Relaxed structures: SrMg4AgZn2

The amount of Cd in SrMg4AgZn2 was varied, by putting it in place of one Ag atom in cells of 56 and 32 atoms. In each cell the atoms and the lattice relaxed.

SrMg4AgZn2 (R-3m), relaxed in PBEsol:
{"group": "R-3m", "cell": {"a": 4.645, "c": 28.764}, "sites": [["Ag", "3b", 0, 0, 0.5], ["Mg", "6c", 0, 0, 0.1341], ["Mg", "6c", 0, 0, 0.4075], ["Sr", "3a", 0, 0, 0], ["Zn", "6c", 0, 0, 0.2464]]}

SrMg4AgZn2 (R-3m), relaxed in r2SCAN+SOC:
{"group": "R-3m", "cell": {"a": 4.663, "c": 29.263}, "sites": [["Ag", "3b", 0, 0, 0.5], ["Mg", "6c", 0, 0, 0.1345], ["Mg", "6c", 0, 0, 0.4094], ["Sr", "3a", 0, 0, 0], ["Zn", "6c", 0, 0, 0.2453]]}

SrMg4AgZn2 (R-3m), relaxed in HSE06:
{"group": "R-3m", "cell": {"a": 4.713, "c": 29.384}, "sites": [["Ag", "3b", 0, 0, 0.5], ["Mg", "6c", 0, 0, 0.1344], ["Mg", "6c", 0, 0, 0.4087], ["Sr", "3a", 0, 0, 0], ["Zn", "6c", 0, 0, 0.2455]]}

Cd substituting for Ag in SrMg4AgZn2 (R-3m), 14.3% Cd, relaxed in r2SCAN:
{"group": "R-3", "cell": {"a": 12.313, "c": 29.597}, "sites": [["Ag", "18f", 0.0501, 0.8167, 0.6685], ["Cd", "3a", 0, 0, 0], ["Mg", "6c", 0, 0, 0.0933], ["Mg", "6c", 0, 0, 0.3707], ["Mg", "18f", 0.0444, 0.819, 0.7584], ["Mg", "18f", 0.0464, 0.803, 0.0334], ["Mg", "18f", 0.0485, 0.8081, 0.5778], ["Mg", "18f", 0.0508, 0.8057, 0.3025], ["Sr", "3b", 0, 0, 0.5], ["Sr", "18f", 0.0459, 0.8006, 0.165], ["Zn", "6c", 0, 0, 0.2747], ["Zn", "18f", 0.049, 0.808, 0.4161], ["Zn", "18f", 0.0521, 0.812, 0.9225]]}

Cd substituting for Ag in SrMg4AgZn2 (R-3m), 14.3% Cd, relaxed in PBEsol:
{"group": "R-3", "cell": {"a": 12.228, "c": 29.344}, "sites": [["Ag", "18f", 0.0503, 0.8196, 0.6691], ["Cd", "3a", 0, 0, 0], ["Mg", "6c", 0, 0, 0.0951], ["Mg", "6c", 0, 0, 0.3753], ["Mg", "18f", 0.0402, 0.8261, 0.7606], ["Mg", "18f", 0.0454, 0.8011, 0.0337], ["Mg", "18f", 0.0505, 0.8075, 0.5767], ["Mg", "18f", 0.0516, 0.8031, 0.3022], ["Sr", "3b", 0, 0, 0.5], ["Sr", "18f", 0.0422, 0.7939, 0.1637], ["Zn", "6c", 0, 0, 0.2824], ["Zn", "18f", 0.0509, 0.8076, 0.4187], ["Zn", "18f", 0.057, 0.8139, 0.9209]]}

Cd substituting for Ag in SrMg4AgZn2 (R-3m), 14.3% Cd, relaxed in r2SCAN+SOC:
{"group": "R-3", "cell": {"a": 12.312, "c": 29.592}, "sites": [["Ag", "18f", 0.0501, 0.8166, 0.6685], ["Cd", "3a", 0, 0, 0], ["Mg", "6c", 0, 0, 0.0933], ["Mg", "6c", 0, 0, 0.3707], ["Mg", "18f", 0.0443, 0.819, 0.7584], ["Mg", "18f", 0.0464, 0.803, 0.0333], ["Mg", "18f", 0.0485, 0.8081, 0.5778], ["Mg", "18f", 0.0508, 0.8057, 0.3025], ["Sr", "3b", 0, 0, 0.5], ["Sr", "18f", 0.0459, 0.8006, 0.165], ["Zn", "6c", 0, 0, 0.2746], ["Zn", "18f", 0.049, 0.808, 0.4161], ["Zn", "18f", 0.0521, 0.812, 0.9225]]}

Cd substituting for Ag in SrMg4AgZn2 (R-3m), 14.3% Cd, relaxed in HSE06:
{"group": "R-3", "cell": {"a": 12.437, "c": 29.794}, "sites": [["Ag", "18f", 0.0497, 0.8163, 0.6688], ["Cd", "3a", 0, 0, 0], ["Mg", "6c", 0, 0, 0.094], ["Mg", "6c", 0, 0, 0.3716], ["Mg", "18f", 0.0438, 0.8205, 0.7593], ["Mg", "18f", 0.047, 0.803, 0.0334], ["Mg", "18f", 0.0487, 0.8078, 0.5774], ["Mg", "18f", 0.0507, 0.8056, 0.3027], ["Sr", "3b", 0, 0, 0.5], ["Sr", "18f", 0.0455, 0.7998, 0.1647], ["Zn", "6c", 0, 0, 0.2762], ["Zn", "18f", 0.0493, 0.8077, 0.4164], ["Zn", "18f", 0.053, 0.8126, 0.9227]]}

Cd substituting for Ag in SrMg4AgZn2 (R-3m), 25% Cd, relaxed in r2SCAN:
{"group": "R-3m", "cell": {"a": 9.335, "c": 29.422}, "sites": [["Ag", "9d", 0, 0.5, 0.5], ["Cd", "3b", 0, 0, 0.5], ["Mg", "6c", 0, 0, 0.1349], ["Mg", "6c", 0, 0, 0.4069], ["Mg", "18h", 0.0025, 0.5012, 0.5906], ["Mg", "18h", 0.0081, 0.5041, 0.8669], ["Sr", "3a", 0, 0, 0], ["Sr", "9e", 0, 0.5, 0], ["Zn", "6c", 0, 0, 0.2507], ["Zn", "18h", 0.0012, 0.5006, 0.2432]]}

Cd substituting for Ag in SrMg4AgZn2 (R-3m), 25% Cd, relaxed in PBEsol:
{"group": "R-3m", "cell": {"a": 9.296, "c": 28.922}, "sites": [["Ag", "9d", 0, 0.5, 0.5], ["Cd", "3b", 0, 0, 0.5], ["Mg", "6c", 0, 0, 0.1346], ["Mg", "6c", 0, 0, 0.405], ["Mg", "18h", 0.0031, 0.5015, 0.5924], ["Mg", "18h", 0.009, 0.5045, 0.8674], ["Sr", "3a", 0, 0, 0], ["Sr", "9e", 0, 0.5, 0], ["Zn", "6c", 0, 0, 0.2532], ["Zn", "18h", 0.0014, 0.5007, 0.2434]]}

Cd substituting for Ag in SrMg4AgZn2 (R-3m), 25% Cd, relaxed in r2SCAN+SOC:
{"group": "R-3m", "cell": {"a": 9.335, "c": 29.415}, "sites": [["Ag", "9e", 0, 0.5, 0], ["Cd", "3a", 0, 0, 0], ["Mg", "6c", 0, 0, 0.0931], ["Mg", "6c", 0, 0, 0.365], ["Mg", "18h", 0.0026, 0.5013, 0.0906], ["Mg", "18h", 0.0082, 0.5041, 0.3669], ["Sr", "3b", 0, 0, 0.5], ["Sr", "9d", 0, 0.5, 0.5], ["Zn", "6c", 0, 0, 0.2495], ["Zn", "18h", 0.0012, 0.5006, 0.7431]]}

Cd substituting for Ag in SrMg4AgZn2 (R-3m), 25% Cd, relaxed in HSE06:
{"group": "R-3m", "cell": {"a": 9.429, "c": 29.586}, "sites": [["Ag", "9e", 0, 0.5, 0], ["Cd", "3a", 0, 0, 0], ["Mg", "6c", 0, 0, 0.094], ["Mg", "6c", 0, 0, 0.365], ["Mg", "18h", 0.0029, 0.5014, 0.0912], ["Mg", "18h", 0.0089, 0.5045, 0.3671], ["Sr", "3b", 0, 0, 0.5], ["Sr", "9d", 0, 0.5, 0.5], ["Zn", "6c", 0, 0, 0.2485], ["Zn", "18h", 0.0014, 0.5007, 0.7426]]}
